Al3W2V (P4/mmm)

This crystal was built from Ta3W2Mo (P4/mmm) by replacing Mo by V, then replacing Ta by Al.

The geometry is from r2SCAN (our DFT code, 500 eV cutoff) under symmetry constraints. Values from LDA (GPAW) follow a separate relaxation.

Computing times, on virtual CPUs of a shared Intel Xeon server
Method | k-points | One run
r2SCAN (our DFT code) | 11×11×4 | 84 s on 1 CPU
LDA (GPAW) | 11×11×4 | not given
r2SCAN+SOC (VASP) | 11×11×4 | not given
r2SCAN (our DFT code, second run) | 11×11×4 | 22 s on 1 CPU
HSE06 (our DFT code) | 9×9×3 | 81 s on 2 CPUs
PBEsol+DMFT (w2dynamics) | 14×14×6 | not given
One run is the wall time to compute the 6-atom cell from scratch, at fixed geometry with those k-points, plus any analysis of its bands, orbitals and charges, which differs between methods. DMFT's k-points and times are for primitive cells, which can have fewer atoms, and one run covers its bands and all the iterations of its loop.

A machine-learned potential finds that this structure, once disturbed, distorts and gains at least 234 meV per atom. The density of states is a broadened average over interpolated bands, and can be 20% or more from the value at the Fermi level itself.

Method | Formation energy (eV/atom) | Volume per atom (Å³) | Density of states at E_F (states/eV per atom) | Highest phonon at Γ (cm⁻¹)
r2SCAN | 0.127 | 14.85 | 0.88 | 363
LDA | 0.132 | 14.39 | 0.93 | n/a

It has no band gap in r2SCAN, and the states at the Fermi level are mainly W d and V d. With 14×14×5 k-points in place of 11×11×4, r2SCAN gives a density of states at E_F of 0.97 states/eV per atom. The machine-learned potential SevenNet-0 has no result, as it relaxes the crystal to another structure. Dynamical mean-field theory (PBEsol+DMFT in w2dynamics; U = 4.9 eV and J = 0.64 eV on V d) describes the paramagnet at 600 K. Such results depend on U and J. The paramagnet is a Fermi liquid. It has a mass enhancement of 1.3 and no large unscreened d moment.

At 0 K, r2SCAN finds no imaginary vibration at the zone centre, though PBEsol in our DFT code finds it unstable against strain. In r2SCAN it is unstable against its elements.

The crystal is tetragonal (P4/mmm). Its primitive cell in extended XYZ format, in Å:
6
Lattice="3.3063 0 0 0 3.3063 0 0 0 8.1509" pbc="T T T"
V 1.653 1.653 4.075
Al 0 0 0
Al 0 0 2.726
Al 0 0 5.425
W 1.653 1.653 1.374
W 1.653 1.653 6.777